Relaxed structures: ZrTiN2

In ZrTiN2, one Ti atom in 7 was replaced by Hf or W. All runs used one cell of 28 atoms, in which the atoms and the lattice relaxed.

Hf substituting for Ti in ZrTiN2 (R-3m), 1 in 7, relaxed in PBE (GPAW):
{"group": "R-3", "cell": {"a": 8.338, "c": 15.383}, "sites": [["Hf", "3a", 0, 0, 0], ["N", "6c", 0, 0, 0.2546], ["N", "18f", 0.0462, 0.2376, 0.4119], ["N", "18f", 0.0487, 0.2413, 0.9204], ["Ti", "18f", 0.0444, 0.2324, 0.6664], ["Zr", "3b", 0, 0, 0.5], ["Zr", "18f", 0.0482, 0.2399, 0.1685]]}
